Crystal record: WVGeSi3 (P4mm)

This crystal was modelled from WMoGeSi3 (P4mm; itself made from WSi2 by substitution) by replacing Mo by V.

How was it computed?
The geometry is from PBEsol (GPAW, 550 eV cutoff) under symmetry constraints. Values from the machine-learned potential SevenNet-l3i5 follow a separate relaxation.

Computing times, on virtual CPUs of a shared server
Method | k-points | One run
PBEsol (GPAW) | 11×11×5 | 92 s on 2 CPUs
SCAN (VASP) | 11×11×5 | not given
SevenNet-l3i5 | n/a | under 1 s on 1 CPU
One run is the wall time to compute the 6-atom cell from scratch, at fixed geometry with those k-points, plus any analysis of its bands, orbitals and charges, which differs between methods.

The density of states is a broadened average over interpolated bands, and can be 20% or more from the value at the Fermi level itself.

Where are the atoms?
The crystal is tetragonal (P4mm). Its primitive cell in JSON:
{"lattice_angstrom": [[3.1934, 0.0, 0.0], [0.0, 3.1934, 0.0], [0.0, 0.0, 7.8958]], "species": ["Si", "Si", "Si", "Ge", "V", "W"], "fractional": [[0.0, 0.0, 0.3478], [0.0, 0.0, 0.6612], [0.5, 0.5, 0.8255], [0.5, 0.5, 0.1707], [0.5, 0.5, 0.5018], [0.0, 0.0, 0.993]]}

What is known of its stability?
At 0 K, SevenNet-l3i5 finds no imaginary vibration in a supercell of 24 atoms.

What does the calculation predict?
Property | PBEsol | SevenNet-l3i5
Formation energy (eV/atom) | −0.379 | −0.282
Volume per atom (Å³) | 13.42 | 13.57
Bulk modulus (GPa) | n/a | 209
Density of states at E_F (states/eV per atom) | 0.33 | n/a

It has no band gap in PBEsol, and the states at the Fermi level are mainly V d and W d.